Relaxed structures: Al4PSb3

One point defect at a time was put into Al4PSb3: Al vacancy (site 1 of 4); P vacancy; Sb vacancy (site 1 of 3). The perfect cell has 32 atoms. Its lattice was held, and the atoms relaxed.

Al4PSb3 (R3m), relaxed in LDA (CP2K):
{"group": "R3m", "cell": {"a": 4.197, "c": 41.17}, "sites": [["Al", "3a", 0, 0, 0.2446], ["Al", "3a", 0, 0, 0.5051], ["Al", "3a", 0, 0, 0.7516], ["Al", "3a", 0, 0, 0.9982], ["P", "3a", 0, 0, 0.1874], ["Sb", "3a", 0, 0, 0.4411], ["Sb", "3a", 0, 0, 0.6877], ["Sb", "3a", 0, 0, 0.9343]]}

A neutral Al vacancy (site 1 of 4) in Al4PSb3 (R3m), 32-atom cell, relaxed in r2SCAN (our DFT code):
{"group": "R3m", "cell": {"a": 8.489, "c": 41.677}, "sites": [["Al", "3a", 0, 0, 0.2445], ["Al", "3a", 0, 0, 0.5051], ["Al", "3a", 0, 0, 0.7515], ["Al", "9b", 0.0004, 0.5002, 0.5051], ["Al", "9b", 0.0012, 0.5006, 0.7502], ["Al", "9b", 0.0038, 0.5019, 0.9989], ["Al", "9b", 0.172, 0.3441, 0.5781], ["P", "3a", 0, 0, 0.1875], ["P", "9b", 0.1671, 0.3342, 0.5208], ["Sb", "3a", 0, 0, 0.4405], ["Sb", "3a", 0, 0, 0.6875], ["Sb", "3a", 0, 0, 0.9401], ["Sb", "9b", 0.0249, 0.5125, 0.6863], ["Sb", "9b", 0.1671, 0.3343, 0.7744], ["Sb", "9b", 0.1678, 0.3355, 0.268]]}

A neutral Al vacancy (site 1 of 4) in Al4PSb3 (R3m), 32-atom cell, relaxed in PBEsol (our DFT code):
{"group": "R3m", "cell": {"a": 8.463, "c": 41.547}, "sites": [["Al", "3a", 0, 0, 0.2487], ["Al", "3a", 0, 0, 0.4951], ["Al", "3a", 0, 0, 0.7553], ["Al", "9b", 0.012, 0.506, 0.7548], ["Al", "9b", 0.1667, 0.3334, 0.828], ["Al", "9b", 0.168, 0.3359, 0.5842], ["Al", "9b", 0.1712, 0.3424, 0.3335], ["P", "3a", 0, 0, 0.8125], ["P", "9b", 0.001, 0.5005, 0.8124], ["Sb", "3a", 0, 0, 0.0579], ["Sb", "3a", 0, 0, 0.3127], ["Sb", "3a", 0, 0, 0.5605], ["Sb", "9b", 0.0017, 0.5009, 0.559], ["Sb", "9b", 0.0026, 0.5013, 0.0648], ["Sb", "9b", 0.1885, 0.377, 0.6484]]}

A neutral Al vacancy (site 1 of 4) in Al4PSb3 (R3m), 32-atom cell, relaxed in LDA (CP2K):
{"group": "R3m", "cell": {"a": 8.393, "c": 41.17}, "sites": [["Al", "3a", 0, 0, 0.2449], ["Al", "3a", 0, 0, 0.5048], ["Al", "3a", 0, 0, 0.7513], ["Al", "9b", 0.0002, 0.5001, 0.5051], ["Al", "9b", 0.0023, 0.5011, 0.7493], ["Al", "9b", 0.0074, 0.5037, 0.9996], ["Al", "9b", 0.1724, 0.3448, 0.5787], ["P", "3a", 0, 0, 0.1875], ["P", "9b", 0.1672, 0.3345, 0.521], ["Sb", "3a", 0, 0, 0.4396], ["Sb", "3a", 0, 0, 0.6873], ["Sb", "3a", 0, 0, 0.9417], ["Sb", "9b", 0.0391, 0.5195, 0.6852], ["Sb", "9b", 0.1674, 0.3349, 0.7742], ["Sb", "9b", 0.1679, 0.3357, 0.2685]]}

A neutral P vacancy in Al4PSb3 (R3m), 32-atom cell, relaxed in r2SCAN (our DFT code):
31
Lattice="-4.2446 -7.3519 0 8.4893 0 0 -4.2446 -2.4506 13.8924" pbc="T T T"
Al -0.019 -7.35 0.137
Al 6.339 -3.679 0.064
Al 4.166 -7.322 0.158
Al 2.098 -3.739 0.158
Sb -2.137 -3.671 2.724
Sb -0.105 -7.4 2.82
Sb -4.512 -7.273 2.871
Sb 2.046 -3.927 2.871
Al -2.266 -6.137 3.647
Al 4.153 -2.551 3.647
Al 0.019 -2.427 3.646
Al 1.786 -6.308 4.418
P -2.085 -6.107 6.028
P 0.025 -2.423 6.017
P 4.269 -2.409 6.028
Al 0.063 -4.877 6.485
Al 6.408 -1.163 6.485
Al 2.102 -1.224 6.736
Al -3.709 -4.579 6.9
Sb -6.352 -8.539 9.252
Sb 0.03 -4.888 9.252
Sb -2.095 -8.548 9.39
Sb -4.215 -4.872 9.46
Al -4.247 -7.371 10.328
Al 0.044 -7.313 10.307
Al 2.094 -3.649 10.328
Al -2.05 -3.621 10.367
Sb -4.27 -7.366 13.007
Sb -0.025 -7.353 12.988
Sb 2.086 -3.672 13.007
Sb -2.165 -3.688 13.12

A neutral P vacancy in Al4PSb3 (R3m), 32-atom cell, relaxed in PBEsol (our DFT code):
31
Lattice="-4.2314 -7.329 0 8.4629 0 0 -4.2314 -2.443 13.849" pbc="T T T"
Al 6.324 -3.665 0.079
Al -0.004 -7.318 0.163
Al 4.161 -7.294 0.174
Al 2.1 -3.724 0.174
Sb -2.124 -3.656 2.728
Sb -0.076 -7.36 2.836
Sb -4.54 -7.228 2.868
Sb 2.038 -3.963 2.868
Al -2.267 -6.129 3.637
Al 4.126 -2.544 3.637
Al 0.043 -2.405 3.631
Al 1.773 -6.293 4.525
P -2.08 -6.097 6.01
P 0.023 -2.417 5.998
P 4.248 -2.398 6.01
Al 0.081 -4.868 6.423
Al 6.392 -1.141 6.423
Al 2.093 -1.222 6.698
Al -3.733 -4.586 6.859
Sb -6.337 -8.524 9.189
Sb 0.016 -4.871 9.189
Sb -2.087 -8.521 9.352
Sb -4.199 -4.855 9.436
Al -4.245 -7.356 10.284
Al 0.054 -7.285 10.259
Al -2.036 -3.605 10.341
Al 2.075 -3.643 10.284
Sb -0.021 -7.328 12.935
Sb -4.252 -7.34 12.959
Sb 2.085 -3.657 12.959
Sb -2.15 -3.671 13.084

A neutral P vacancy in Al4PSb3 (R3m), 32-atom cell, relaxed in LDA (CP2K):
31
Lattice="-4.1966 -7.2688 0 8.3933 0 0 -4.1966 -2.4229 13.7233" pbc="T T T"
Al 6.27 -3.636 0.072
Al -0.003 -7.258 0.152
Al 4.127 -7.237 0.165
Al 2.08 -3.691 0.165
Sb -2.112 -3.63 2.697
Sb -0.061 -7.291 2.804
Sb -4.483 -7.176 2.838
Sb 2.025 -3.909 2.838
Al -2.237 -6.082 3.596
Al 4.095 -2.511 3.596
Al 0.033 -2.391 3.594
Al 1.782 -6.227 4.467
P 0.017 -2.4 5.943
P -2.063 -6.047 5.952
P 4.212 -2.379 5.952
Al 0.079 -4.83 6.388
Al 6.337 -1.132 6.388
Al 2.074 -1.213 6.643
Al -3.737 -4.568 6.783
Sb -6.286 -8.451 9.126
Sb 0.019 -4.834 9.126
Sb -2.074 -8.454 9.272
Sb -4.166 -4.816 9.346
Al -4.208 -7.29 10.192
Al 0.045 -7.23 10.171
Al -2.025 -3.579 10.244
Al 2.064 -3.614 10.192
Sb -4.217 -7.278 12.843
Sb -0.023 -7.269 12.824
Sb 2.069 -3.629 12.843
Sb -2.13 -3.64 12.965

A neutral Sb vacancy (site 1 of 3) in Al4PSb3 (R3m), 32-atom cell, relaxed in r2SCAN (our DFT code):
{"group": "R3m", "cell": {"a": 8.489, "c": 41.677}, "sites": [["Al", "3a", 0, 0, 0.2454], ["Al", "3a", 0, 0, 0.5049], ["Al", "3a", 0, 0, 0.7435], ["Al", "3a", 0, 0, 0.9985], ["Al", "9b", 0.0004, 0.5002, 0.2447], ["Al", "9b", 0.002, 0.501, 0.7521], ["Al", "9b", 0.003, 0.5015, 0.5045], ["Al", "9b", 0.1756, 0.3511, 0.3337], ["P", "3a", 0, 0, 0.1871], ["P", "9b", 0.0001, 0.5, 0.1874], ["Sb", "3a", 0, 0, 0.441], ["Sb", "3a", 0, 0, 0.9345], ["Sb", "9b", 0.0092, 0.5046, 0.4395], ["Sb", "9b", 0.1669, 0.3339, 0.0215], ["Sb", "9b", 0.1681, 0.3362, 0.2691]]}

A neutral Sb vacancy (site 1 of 3) in Al4PSb3 (R3m), 32-atom cell, relaxed in PBEsol (our DFT code):
{"group": "R3m", "cell": {"a": 8.463, "c": 41.547}, "sites": [["Al", "3a", 0, 0, 0.0014], ["Al", "3a", 0, 0, 0.2592], ["Al", "3a", 0, 0, 0.4951], ["Al", "3a", 0, 0, 0.7544], ["Al", "9b", 0.0226, 0.5113, 0.999], ["Al", "9b", 0.1669, 0.3339, 0.0887], ["Al", "9b", 0.1682, 0.3365, 0.581], ["Al", "9b", 0.1686, 0.3372, 0.8289], ["P", "3a", 0, 0, 0.8132], ["P", "9b", 0.1668, 0.3336, 0.146], ["Sb", "3a", 0, 0, 0.0655], ["Sb", "3a", 0, 0, 0.559], ["Sb", "9b", 0.0012, 0.5006, 0.3117], ["Sb", "9b", 0.0033, 0.5017, 0.0639], ["Sb", "9b", 0.1734, 0.3467, 0.8941]]}

A neutral Sb vacancy (site 1 of 3) in Al4PSb3 (R3m), 32-atom cell, relaxed in LDA (CP2K):
{"group": "R3m", "cell": {"a": 8.393, "c": 41.17}, "sites": [["Al", "3a", 0, 0, 0.2458], ["Al", "3a", 0, 0, 0.5048], ["Al", "3a", 0, 0, 0.7416], ["Al", "3a", 0, 0, 0.9987], ["Al", "9b", 0.0004, 0.5002, 0.2449], ["Al", "9b", 0.0029, 0.5014, 0.7522], ["Al", "9b", 0.0036, 0.5018, 0.5043], ["Al", "9b", 0.1769, 0.3538, 0.3341], ["P", "3a", 0, 0, 0.187], ["P", "9b", 0.0002, 0.5001, 0.1874], ["Sb", "3a", 0, 0, 0.4408], ["Sb", "3a", 0, 0, 0.9346], ["Sb", "9b", 0.0119, 0.506, 0.4392], ["Sb", "9b", 0.1671, 0.3342, 0.0216], ["Sb", "9b", 0.1683, 0.3366, 0.2693]]}
